Ta2NbN3 (Imm2)

The starting structure is that of TaN (P-6m2), with 1/3 of the Ta replaced by Nb in one ordered arrangement.

How was it computed?
Structure relaxed by PBEsol in the program VASP. Relaxed separately: the machine-learned potential PET-MAD-S 1.6.

Computing times, on virtual CPUs of a shared server
Method | k-points | One run
PBEsol (VASP) | 11×11×11 | 3.1 min on 12 CPUs
PET-MAD-S 1.6 | n/a | under 1 s on 1 CPU
One run is the wall time to compute the 12-atom cell from scratch, at fixed geometry with those k-points, plus any analysis of its bands, orbitals and charges, which differs between methods.

The density of states is a broadened average over interpolated bands, and can be 20% or more from the value at the Fermi level itself.

Where are the atoms?
The crystal is orthorhombic (Imm2). Its primitive cell in extended XYZ format, in Å:
12
Lattice="0 0 2.9288 0 5.0724 0 -8.6037 2.5362 -1.4644" pbc="T T T"
N -1.428 0.854 1.464
N -1.435 3.373 0
N -4.298 3.381 0
N -7.176 3.391 0
N -4.306 5.918 1.464
N -7.169 5.909 1.464
Nb -2.866 5.076 0
Nb -5.738 2.54 1.464
Ta -2.873 2.532 1.464
Ta 0 0 0
Ta -5.731 5.068 0
Ta 0 2.537 1.464

What is known of its stability?
At 0 K, PET-MAD-S 1.6 finds no imaginary vibration in a supercell of 48 atoms.

What does the calculation predict?
Property | Method and value
Formation energy (eV/atom) | PBEsol gives −1.367, PET-MAD-S 1.6 gives −1.361
Volume per atom (Å³) | PBEsol gives 10.65, PET-MAD-S 1.6 gives 10.78
Bulk modulus (GPa) | PET-MAD-S 1.6 gives 272
Density of states within 0.4 eV of E_F (states/eV per atom) | PBEsol gives 0.08

It has no band gap in PBEsol, and the states at the Fermi level are mainly Ta d and Nb d.